CrTaS2Se2 (P3m1)

This crystal was derived from CrVS2Se2 (P3m1; itself made from MoSe2 by substitution) by replacing V by Ta.

The geometry is from rev-vdW-DF2 (VASP, 500 eV cutoff) under symmetry constraints.

Computing times, on virtual CPUs of a shared server
Method | k-points | One run
rev-vdW-DF2 (VASP) | 14×14×3 | 2.3 min on 8 CPUs
r2SCAN+rVV10 (VASP) | 14×14×3 | 3.6 min on 16 CPUs
One run is the wall time to compute the 6-atom cell from scratch, at fixed geometry with those k-points, plus any analysis of its bands, orbitals and charges, which differs between methods.

The density of states is a broadened average over interpolated bands, and can be 20% or more from the value at the Fermi level itself. The properties listed below are for a state with no moment on Cr. The formation energy's elemental references include the S8 molecule.

The crystal is trigonal (P3m1). Its primitive cell in extended XYZ format, in Å:
6
Lattice="3.2645 0 0 -1.6322 2.8271 0 0 0 12.356" pbc="T T T"
S 1.632 0.942 10.909
S 0 0 4.527
Ta 0 0 9.341
Cr 1.632 0.942 3.146
Se 1.632 0.942 7.576
Se 0 0 1.569

Property | rev-vdW-DF2
Formation energy (eV/atom) | −0.782
Volume per atom (Å³) | 19.01
Density of states at E_F (states/eV per atom) | 0.51

It has no band gap in rev-vdW-DF2, and the states at the Fermi level are mainly Ta d and Cr d.